Relaxed structures: Ta3Nb2C2N3

In Ta3Nb2C2N3, one Ta atom in 12 (site 1 of 3) was replaced by Zr, Ru or Hf. All runs used one cell of 40 atoms, in which the atoms and the lattice relaxed.

Ta3Nb2C2N3 (P3m1), relaxed in SOGGA11 (VASP):
{"group": "P3m1", "cell": {"a": 2.989, "c": 14.272}, "sites": [["C", "1b", "1/3", "2/3", 0.1981], ["C", "1b", "1/3", "2/3", 0.6011], ["N", "1b", "1/3", "2/3", 0.3996], ["N", "1b", "1/3", "2/3", 0.8033], ["N", "1b", "1/3", "2/3", 0.9975], ["Nb", "1c", "2/3", "1/3", 0.0995], ["Nb", "1c", "2/3", "1/3", 0.901], ["Ta", "1c", "2/3", "1/3", 0.2982], ["Ta", "1c", "2/3", "1/3", 0.5011], ["Ta", "1c", "2/3", "1/3", 0.7007]]}

Ta3Nb2C2N3 (P3m1), relaxed in HSE06 (our DFT code):
{"group": "P3m1", "cell": {"a": 2.974, "c": 14.265}, "sites": [["C", "1b", "1/3", "2/3", 0.1996], ["C", "1b", "1/3", "2/3", 0.6006], ["N", "1b", "1/3", "2/3", 0.4], ["N", "1b", "1/3", "2/3", 0.8017], ["N", "1b", "1/3", "2/3", 0.9979], ["Nb", "1c", "2/3", "1/3", 0.1008], ["Nb", "1c", "2/3", "1/3", 0.9004], ["Ta", "1c", "2/3", "1/3", 0.2983], ["Ta", "1c", "2/3", "1/3", 0.5015], ["Ta", "1c", "2/3", "1/3", 0.6993]]}

Ta3Nb2C2N3 (P3m1), relaxed in HSEsol (our DFT code):
{"group": "P3m1", "cell": {"a": 2.957, "c": 14.195}, "sites": [["C", "1b", "1/3", "2/3", 0.1996], ["C", "1b", "1/3", "2/3", 0.6006], ["N", "1b", "1/3", "2/3", 0.4], ["N", "1b", "1/3", "2/3", 0.8017], ["N", "1b", "1/3", "2/3", 0.9979], ["Nb", "1c", "2/3", "1/3", 0.1006], ["Nb", "1c", "2/3", "1/3", 0.9004], ["Ta", "1c", "2/3", "1/3", 0.2985], ["Ta", "1c", "2/3", "1/3", 0.5014], ["Ta", "1c", "2/3", "1/3", 0.6994]]}

Zr substituting for Ta (site 1 of 3) in Ta3Nb2C2N3 (P3m1), 1 in 12, relaxed in r2SCAN (our DFT code):
{"group": "P3m1", "cell": {"a": 5.99, "c": 14.345}, "sites": [["C", "1a", 0, 0, 0.2003], ["C", "1a", 0, 0, 0.6015], ["C", "3d", 0.0066, 0.5033, 0.5977], ["C", "3d", 0.5001, 0.0002, 0.2003], ["N", "1a", 0, 0, 0.3992], ["N", "1a", 0, 0, 0.8], ["N", "1a", 0, 0, 0.9979], ["N", "3d", 0.0002, 0.5001, 0.3998], ["N", "3d", 0.0007, 0.5003, 0.9982], ["N", "3d", 0.0063, 0.5032, 0.8036], ["Nb", "1c", "2/3", "1/3", 0.1013], ["Nb", "1c", "2/3", "1/3", 0.9013], ["Nb", "3d", 0.1666, 0.3331, 0.1011], ["Nb", "3d", 0.1673, 0.3346, 0.9005], ["Ta", "1c", "2/3", "1/3", 0.2986], ["Ta", "1c", "2/3", "1/3", 0.5009], ["Ta", "3d", 0.1666, 0.3332, 0.2984], ["Ta", "3d", 0.1669, 0.3337, 0.5012], ["Ta", "3d", 0.1679, 0.3357, 0.6984], ["Zr", "1c", "2/3", "1/3", 0.7012]]}

Zr substituting for Ta (site 1 of 3) in Ta3Nb2C2N3 (P3m1), 1 in 12, relaxed in PBEsol (our DFT code):
{"group": "P3m1", "cell": {"a": 5.953, "c": 14.274}, "sites": [["C", "1a", 0, 0, 0.1999], ["C", "1a", 0, 0, 0.6014], ["C", "3d", 0.0066, 0.5033, 0.598], ["C", "3d", 0.5001, 0.0001, 0.1999], ["N", "1a", 0, 0, 0.3991], ["N", "1a", 0, 0, 0.8007], ["N", "1a", 0, 0, 0.9981], ["N", "3d", 0.0001, 0.5001, 0.3997], ["N", "3d", 0.0005, 0.5003, 0.9982], ["N", "3d", 0.0064, 0.5032, 0.804], ["Nb", "1c", "2/3", "1/3", 0.1007], ["Nb", "1c", "2/3", "1/3", 0.9012], ["Nb", "3d", 0.1666, 0.3331, 0.1006], ["Nb", "3d", 0.1672, 0.3345, 0.9006], ["Ta", "1c", "2/3", "1/3", 0.2987], ["Ta", "1c", "2/3", "1/3", 0.5007], ["Ta", "3d", 0.1666, 0.3332, 0.2985], ["Ta", "3d", 0.1668, 0.3336, 0.5009], ["Ta", "3d", 0.1677, 0.3354, 0.699], ["Zr", "1c", "2/3", "1/3", 0.7013]]}

Zr substituting for Ta (site 1 of 3) in Ta3Nb2C2N3 (P3m1), 1 in 12, relaxed in SOGGA11 (VASP):
{"group": "P3m1", "cell": {"a": 5.994, "c": 14.277}, "sites": [["C", "1a", 0, 0, 0.1981], ["C", "1a", 0, 0, 0.602], ["C", "3d", 0.0059, 0.503, 0.5989], ["C", "3d", 0.5001, 0.0001, 0.1981], ["N", "1a", 0, 0, 0.3988], ["N", "1a", 0, 0, 0.8023], ["N", "1a", 0, 0, 0.9976], ["N", "3d", 0, 0.5, 0.3993], ["N", "3d", 0.0005, 0.5003, 0.9978], ["N", "3d", 0.0062, 0.5031, 0.8054], ["Nb", "1c", "2/3", "1/3", 0.0997], ["Nb", "1c", "2/3", "1/3", 0.9017], ["Nb", "3d", 0.1666, 0.3331, 0.0996], ["Nb", "3d", 0.1673, 0.3347, 0.9012], ["Ta", "1c", "2/3", "1/3", 0.2983], ["Ta", "1c", "2/3", "1/3", 0.5009], ["Ta", "3d", 0.1666, 0.3332, 0.298], ["Ta", "3d", 0.1669, 0.3337, 0.5009], ["Ta", "3d", 0.1678, 0.3356, 0.7002], ["Zr", "1c", "2/3", "1/3", 0.7026]]}

Zr substituting for Ta (site 1 of 3) in Ta3Nb2C2N3 (P3m1), 1 in 12, relaxed in HSE06 (our DFT code):
{"group": "P3m1", "cell": {"a": 5.966, "c": 14.275}, "sites": [["C", "1a", 0, 0, 0.1997], ["C", "1a", 0, 0, 0.6019], ["C", "3d", 0.0065, 0.5033, 0.598], ["C", "3d", 0.5001, 0.0002, 0.1997], ["N", "1a", 0, 0, 0.3991], ["N", "1a", 0, 0, 0.8003], ["N", "1a", 0, 0, 0.998], ["N", "3d", 0.0001, 0.5001, 0.3998], ["N", "3d", 0.0007, 0.5003, 0.9982], ["N", "3d", 0.006, 0.503, 0.8039], ["Nb", "1c", "2/3", "1/3", 0.101], ["Nb", "1c", "2/3", "1/3", 0.9014], ["Nb", "3d", 0.1666, 0.3332, 0.1009], ["Nb", "3d", 0.1673, 0.3346, 0.9007], ["Ta", "1c", "2/3", "1/3", 0.2983], ["Ta", "1c", "2/3", "1/3", 0.5011], ["Ta", "3d", 0.1666, 0.3331, 0.2981], ["Ta", "3d", 0.167, 0.3341, 0.5013], ["Ta", "3d", 0.1682, 0.3364, 0.6987], ["Zr", "1c", "2/3", "1/3", 0.7014]]}

Ru substituting for Ta (site 1 of 3) in Ta3Nb2C2N3 (P3m1), 1 in 12, relaxed in r2SCAN (our DFT code):
{"group": "P3m1", "cell": {"a": 5.949, "c": 14.337}, "sites": [["C", "1a", 0, 0, 0.2002], ["C", "1a", 0, 0, 0.6028], ["C", "3d", 0.0003, 0.5001, 0.2001], ["C", "3d", 0.0017, 0.5008, 0.6029], ["N", "1a", 0, 0, 0.4006], ["N", "1a", 0, 0, 0.8001], ["N", "1a", 0, 0, 0.9979], ["N", "3d", 0.0069, 0.5035, 0.7999], ["N", "3d", 0.5007, 0.0013, 0.9965], ["N", "3d", 0.5011, 0.0023, 0.4008], ["Nb", "1c", "2/3", "1/3", 0.1003], ["Nb", "1c", "2/3", "1/3", 0.8981], ["Nb", "3d", 0.1655, 0.331, 0.8999], ["Nb", "3d", 0.1668, 0.3336, 0.1007], ["Ru", "1c", "2/3", "1/3", 0.6994], ["Ta", "1c", "2/3", "1/3", 0.2987], ["Ta", "1c", "2/3", "1/3", 0.5015], ["Ta", "3d", 0.1647, 0.3294, 0.5012], ["Ta", "3d", 0.1669, 0.3338, 0.2985], ["Ta", "3d", 0.1694, 0.3389, 0.6995]]}

Ru substituting for Ta (site 1 of 3) in Ta3Nb2C2N3 (P3m1), 1 in 12, relaxed in PBEsol (our DFT code):
{"group": "P3m1", "cell": {"a": 5.914, "c": 14.263}, "sites": [["C", "1a", 0, 0, 0.1997], ["C", "1a", 0, 0, 0.6027], ["C", "3d", 0.0003, 0.5001, 0.603], ["C", "3d", 0.0003, 0.5001, 0.1996], ["N", "1a", 0, 0, 0.4006], ["N", "1a", 0, 0, 0.8006], ["N", "1a", 0, 0, 0.9981], ["N", "3d", 0.0064, 0.5032, 0.8004], ["N", "3d", 0.5007, 0.0015, 0.9966], ["N", "3d", 0.5011, 0.0022, 0.4008], ["Nb", "1c", "2/3", "1/3", 0.0998], ["Nb", "1c", "2/3", "1/3", 0.8982], ["Nb", "3d", 0.1656, 0.3311, 0.8999], ["Nb", "3d", 0.1668, 0.3335, 0.1002], ["Ru", "1c", "2/3", "1/3", 0.6996], ["Ta", "1c", "2/3", "1/3", 0.2987], ["Ta", "1c", "2/3", "1/3", 0.5012], ["Ta", "3d", 0.1649, 0.3297, 0.5012], ["Ta", "3d", 0.1669, 0.3337, 0.2986], ["Ta", "3d", 0.1688, 0.3377, 0.7]]}

Ru substituting for Ta (site 1 of 3) in Ta3Nb2C2N3 (P3m1), 1 in 12, relaxed in SOGGA11 (VASP):
{"group": "P3m1", "cell": {"a": 5.953, "c": 14.275}, "sites": [["C", "1a", 0, 0, 0.1979], ["C", "1a", 0, 0, 0.6034], ["C", "3d", 0.0001, 0.5, 0.6037], ["C", "3d", 0.0003, 0.5001, 0.1978], ["N", "1a", 0, 0, 0.4001], ["N", "1a", 0, 0, 0.8024], ["N", "1a", 0, 0, 0.9979], ["N", "3d", 0.0075, 0.5038, 0.8024], ["N", "3d", 0.5009, 0.0017, 0.9963], ["N", "3d", 0.5012, 0.0023, 0.4002], ["Nb", "1c", "2/3", "1/3", 0.0987], ["Nb", "1c", "2/3", "1/3", 0.8986], ["Nb", "3d", 0.1656, 0.3313, 0.9006], ["Nb", "3d", 0.1667, 0.3335, 0.0993], ["Ru", "1c", "2/3", "1/3", 0.7006], ["Ta", "1c", "2/3", "1/3", 0.2981], ["Ta", "1c", "2/3", "1/3", 0.5009], ["Ta", "3d", 0.1648, 0.3296, 0.5009], ["Ta", "3d", 0.1669, 0.3338, 0.298], ["Ta", "3d", 0.1693, 0.3386, 0.7013]]}

Ru substituting for Ta (site 1 of 3) in Ta3Nb2C2N3 (P3m1), 1 in 12, relaxed in HSE06 (our DFT code):
{"group": "P3m1", "cell": {"a": 5.923, "c": 14.271}, "sites": [["C", "1a", 0, 0, 0.1995], ["C", "1a", 0, 0, 0.603], ["C", "3d", 0.0003, 0.5002, 0.1994], ["C", "3d", 0.0013, 0.5006, 0.6035], ["N", "1a", 0, 0, 0.4003], ["N", "1a", 0, 0, 0.8008], ["N", "1a", 0, 0, 0.9978], ["N", "3d", 0.0062, 0.5031, 0.8002], ["N", "3d", 0.5007, 0.0014, 0.9967], ["N", "3d", 0.5012, 0.0023, 0.4004], ["Nb", "1c", "2/3", "1/3", 0.1001], ["Nb", "1c", "2/3", "1/3", 0.8984], ["Nb", "3d", 0.1655, 0.331, 0.9001], ["Nb", "3d", 0.1668, 0.3336, 0.1005], ["Ru", "1c", "2/3", "1/3", 0.7004], ["Ta", "1c", "2/3", "1/3", 0.2984], ["Ta", "1c", "2/3", "1/3", 0.5016], ["Ta", "3d", 0.1649, 0.3298, 0.5011], ["Ta", "3d", 0.1669, 0.3338, 0.2982], ["Ta", "3d", 0.1695, 0.3391, 0.6999]]}

Hf substituting for Ta (site 1 of 3) in Ta3Nb2C2N3 (P3m1), 1 in 12, relaxed in r2SCAN (our DFT code):
{"group": "P3m1", "cell": {"a": 5.986, "c": 14.338}, "sites": [["C", "1a", 0, 0, 0.2003], ["C", "1a", 0, 0, 0.6014], ["C", "3d", 0.0048, 0.5024, 0.5983], ["C", "3d", 0.5001, 0.0002, 0.2003], ["Hf", "1c", "2/3", "1/3", 0.7011], ["N", "1a", 0, 0, 0.3994], ["N", "1a", 0, 0, 0.8001], ["N", "1a", 0, 0, 0.9978], ["N", "3d", 0.0002, 0.5001, 0.4], ["N", "3d", 0.0006, 0.5003, 0.998], ["N", "3d", 0.0038, 0.5019, 0.803], ["Nb", "1c", "2/3", "1/3", 0.1013], ["Nb", "1c", "2/3", "1/3", 0.9011], ["Nb", "3d", 0.1666, 0.3332, 0.101], ["Nb", "3d", 0.1672, 0.3345, 0.9003], ["Ta", "1c", "2/3", "1/3", 0.2987], ["Ta", "1c", "2/3", "1/3", 0.5013], ["Ta", "3d", 0.1666, 0.3332, 0.2985], ["Ta", "3d", 0.167, 0.334, 0.5013], ["Ta", "3d", 0.1676, 0.3353, 0.6984]]}

Hf substituting for Ta (site 1 of 3) in Ta3Nb2C2N3 (P3m1), 1 in 12, relaxed in PBEsol (our DFT code):
{"group": "P3m1", "cell": {"a": 5.949, "c": 14.272}, "sites": [["C", "1a", 0, 0, 0.1999], ["C", "1a", 0, 0, 0.6013], ["C", "3d", 0.005, 0.5025, 0.5985], ["C", "3d", 0.5001, 0.0002, 0.1999], ["Hf", "1c", "2/3", "1/3", 0.7012], ["N", "1a", 0, 0, 0.3992], ["N", "1a", 0, 0, 0.8007], ["N", "1a", 0, 0, 0.9979], ["N", "3d", 0.0001, 0.5, 0.3998], ["N", "3d", 0.0005, 0.5003, 0.9981], ["N", "3d", 0.0041, 0.5021, 0.8035], ["Nb", "1c", "2/3", "1/3", 0.1007], ["Nb", "1c", "2/3", "1/3", 0.9011], ["Nb", "3d", 0.1666, 0.3332, 0.1005], ["Nb", "3d", 0.1672, 0.3344, 0.9005], ["Ta", "1c", "2/3", "1/3", 0.2988], ["Ta", "1c", "2/3", "1/3", 0.5009], ["Ta", "3d", 0.1666, 0.3332, 0.2986], ["Ta", "3d", 0.1669, 0.3338, 0.501], ["Ta", "3d", 0.1675, 0.335, 0.699]]}

Hf substituting for Ta (site 1 of 3) in Ta3Nb2C2N3 (P3m1), 1 in 12, relaxed in SOGGA11 (VASP):
{"group": "P3m1", "cell": {"a": 5.993, "c": 14.277}, "sites": [["C", "1a", 0, 0, 0.1981], ["C", "1a", 0, 0, 0.6019], ["C", "3d", 0.0048, 0.5024, 0.5991], ["C", "3d", 0.5001, 0.0002, 0.1982], ["Hf", "1c", "2/3", "1/3", 0.7028], ["N", "1a", 0, 0, 0.3988], ["N", "1a", 0, 0, 0.8023], ["N", "1a", 0, 0, 0.9975], ["N", "3d", 0.0001, 0.5001, 0.3994], ["N", "3d", 0.0007, 0.5003, 0.9978], ["N", "3d", 0.0037, 0.5018, 0.805], ["Nb", "1c", "2/3", "1/3", 0.0998], ["Nb", "1c", "2/3", "1/3", 0.902], ["Nb", "3d", 0.1666, 0.3332, 0.0996], ["Nb", "3d", 0.1673, 0.3346, 0.9011], ["Ta", "1c", "2/3", "1/3", 0.2983], ["Ta", "1c", "2/3", "1/3", 0.5009], ["Ta", "3d", 0.1666, 0.3332, 0.298], ["Ta", "3d", 0.167, 0.3339, 0.5009], ["Ta", "3d", 0.1675, 0.3349, 0.7001]]}

Hf substituting for Ta (site 1 of 3) in Ta3Nb2C2N3 (P3m1), 1 in 12, relaxed in HSE06 (our DFT code):
{"group": "P3m1", "cell": {"a": 5.964, "c": 14.272}, "sites": [["C", "1a", 0, 0, 0.1997], ["C", "1a", 0, 0, 0.6018], ["C", "3d", 0.0052, 0.5026, 0.5984], ["C", "3d", 0.5001, 0.0002, 0.1997], ["Hf", "1c", "2/3", "1/3", 0.7014], ["N", "1a", 0, 0, 0.3992], ["N", "1a", 0, 0, 0.8003], ["N", "1a", 0, 0, 0.9979], ["N", "3d", 0.0001, 0.5, 0.3998], ["N", "3d", 0.0006, 0.5003, 0.9982], ["N", "3d", 0.004, 0.502, 0.8036], ["Nb", "1c", "2/3", "1/3", 0.101], ["Nb", "1c", "2/3", "1/3", 0.9014], ["Nb", "3d", 0.1666, 0.3332, 0.1008], ["Nb", "3d", 0.1673, 0.3345, 0.9006], ["Ta", "1c", "2/3", "1/3", 0.2983], ["Ta", "1c", "2/3", "1/3", 0.5013], ["Ta", "3d", 0.1666, 0.3332, 0.2981], ["Ta", "3d", 0.1671, 0.3342, 0.5013], ["Ta", "3d", 0.168, 0.336, 0.6986]]}

Hf substituting for Ta (site 1 of 3) in Ta3Nb2C2N3 (P3m1), 1 in 12, relaxed in HSEsol (our DFT code):
{"group": "P3m1", "cell": {"a": 5.93, "c": 14.2}, "sites": [["C", "1a", 0, 0, 0.1997], ["C", "1a", 0, 0, 0.6017], ["C", "3d", 0.0052, 0.5026, 0.5985], ["C", "3d", 0.5001, 0.0002, 0.1997], ["Hf", "1c", "2/3", "1/3", 0.7014], ["N", "1a", 0, 0, 0.3992], ["N", "1a", 0, 0, 0.8004], ["N", "1a", 0, 0, 0.998], ["N", "3d", 0.0001, 0.5, 0.3998], ["N", "3d", 0.0006, 0.5003, 0.9982], ["N", "3d", 0.0041, 0.5021, 0.8035], ["Nb", "1c", "2/3", "1/3", 0.1009], ["Nb", "1c", "2/3", "1/3", 0.9012], ["Nb", "3d", 0.1666, 0.3332, 0.1007], ["Nb", "3d", 0.1672, 0.3345, 0.9006], ["Ta", "1c", "2/3", "1/3", 0.2985], ["Ta", "1c", "2/3", "1/3", 0.5012], ["Ta", "3d", 0.1666, 0.3332, 0.2983], ["Ta", "3d", 0.1671, 0.3342, 0.5012], ["Ta", "3d", 0.1679, 0.3359, 0.6988]]}
